Trigonal Cd2Ga2S5 from first principles

Cd2Ga2S5 was modelled from Mg2Ga2S5 (P-3m1) by replacing Mg by Cd.

VASP relaxed the cell in HSE06+D3, with PBE PAW potentials (S, Ga_d, Cd), a 450 eV cutoff, Gaussian smearing of 0.02 eV, 25% exact exchange screened at 0.2 1/Å, and energies, forces and stresses corrected to twice the k-points along each axis by r2SCAN's change. A copy was also relaxed with r2SCAN+D3(BJ) (our DFT code) and the machine-learned potential PET-OMAD-S+D3(BJ).

Computing times, on virtual CPUs of a shared AMD EPYC server
Method | k-points | One run
HSE06+D3 (VASP) | 4×4×1 | not given
r2SCAN+D3(BJ) (our DFT code) | 8×8×2 | 42 s on 1 CPU
r2SCAN+rVV10 (VASP) | 8×8×2 | not given
DD-r2SCANH (VASP) | 4×4×1 | not given
PET-OMAD-S+D3(BJ) | n/a | under 1 s on 1 CPU
One run is the wall time to compute the 9-atom cell from scratch, at fixed geometry with those k-points, plus any analysis of its bands, orbitals and charges, which differs between methods. One run of DD-r2SCANH (VASP) leaves out the run for its permittivity. Semilocal runs correct the energies, forces and stresses of HSE06+D3 (VASP) for a coarse k-mesh, and a single run's time leaves them out.

The formation energy's elemental references include the S8 molecule. HSE06+D3 (VASP): In tests on layered crystals, this functional mostly had a layer's own lattice within 1%, but put the layers 2 to 3% too far apart. The HSE06+D3 k-mesh is coarse, which can put its gap about 0.1 eV off.

Property | HSE06+D3 | r2SCAN+D3(BJ) | PET-OMAD-S+D3(BJ)
Band gap (eV) | 1.45 | 0.94 | n/a
Formation energy (eV/atom) | n/a | −0.836 | −0.696
Volume per atom (Å³) | 21.45 | 21.18 | 20.25
Bulk modulus (GPa) | n/a | n/a | 53

In HSE06+D3 the gap is direct; the valence edge is mainly S p; the conduction edge is mainly Ga s and S s. rVV10 in our DFT code disagrees on the band gap, giving 0.13 eV. All-electron LDA in the program FLEUR disagrees on the band gap, giving 0.23 eV.

At 0 K, HSE06+D3 finds no imaginary vibration at the zone centre.

The crystal is trigonal (P-3m1). Its primitive cell in POSCAR format:
Cd2Ga2S5
1.0
3.7777 0 0
-1.8889 3.2716 0
0 0 15.6204
Cd S Ga
2 5 2
Direct
0.3333 0.6667 0.1028
0.6667 0.3333 0.8972
0 0 0
0.3333 0.6667 0.3954
0.6667 0.3333 0.6046
0.3333 0.6667 0.8047
0.6667 0.3333 0.1953
0.3333 0.6667 0.6651
0.6667 0.3333 0.3349